Orthorhombic Sc6Ru3Ir2 from first principles

Sc6Ru3Ir2 was derived from Sc6Ir5 (Immm) by replacing 60% of the Ir by Ru in an ordered pattern.

How was it computed?
The DFT code relaxed the cell in r2SCAN, with the DFT code's soft PAW datasets, plane waves to 500 eV, Gaussian smearing of 0.1 eV. A copy was also relaxed with the hybrid HSE06, PBEsol and the machine-learned potential MACE-MPA-0.

Computing times, on virtual CPUs of a shared AMD EPYC server
Method | k-points | One run
r2SCAN | 7×7×7 | 1.7 min on 1 CPU
PBEsol | 7×7×7 | 71 s on 1 CPU
r2SCAN+SOC | 7×7×7 | 61 s on 4 CPUs
HSE06 | 7×7×7 | 49 s on 12 CPUs
MACE-MPA-0 | n/a | under 1 s on 1 CPU
PBEsol+DMFT (w2dynamics) | 8×8×8 | not given
One run is the wall time to compute the 11-atom cell from scratch, at fixed geometry with those k-points, plus any analysis of its bands, orbitals and charges, which differs between methods. DMFT's k-points and times are for primitive cells, which can have fewer atoms, and one run covers its bands and all the iterations of its loop.

HSE06 tends to make a metal's bands too wide and its moments too large, so a GGA is often nearer to measurement. The density of states is a broadened average over interpolated bands, and can be 20% or more from the value at the Fermi level itself.

Where are the atoms?
The crystal is orthorhombic (Immm). Its primitive cell in fractional coordinates:
a, b, c = 4.544, 6.328, 7.815 Å; α, β, γ = 113.88°, 106.9°, 90°
Sc 0 0.2534 0
Sc 0 0.7466 0
Sc 0.6661 0.914 0.3322
Sc 0.3339 0.086 0.6678
Sc 0.6661 0.4182 0.3322
Sc 0.3339 0.5818 0.6678
Ru 0.5 0 0
Ru 0.1698 0.6698 0.3397
Ru 0.8302 0.3302 0.6603
Ir 0.8361 0.8361 0.6722
Ir 0.1639 0.1639 0.3278

What is known of its stability?
At 0 K, PBEsol finds no imaginary vibration at the zone centre. Its r2SCAN energy of mixing from Sc6Ir5 and Sc6Ru5 in the Immm structure is +6 meV/atom.

What does the calculation predict?
Property | r2SCAN | HSE06 | PBEsol | MACE-MPA-0
Formation energy (eV/atom) | −0.729 | −0.826 | −0.632 | −0.682
Volume per atom (Å³) | 17.71 | 17.65 | 17.28 | 17.93
Bulk modulus (GPa) | 134 | n/a | 138 | 129
Density of states within 0.4 eV of E_F (states/eV per atom) | 0.55 | 0.43 | 0.57 | n/a
Shear modulus (GPa) | 49 | n/a | 50 | 55
Debye temperature from elasticity (K) | 313 | n/a | 317 | 331

It has no band gap in r2SCAN. It has none in HSE06 either. Dynamical mean-field theory (PBEsol+DMFT in w2dynamics; U = 4.7 eV and J = 0.62 eV on Ru d) describes the paramagnet at 600 K. Such results depend on U and J. The paramagnet is a Fermi liquid. It has a mass enhancement of 1.0 and no large unscreened d moment.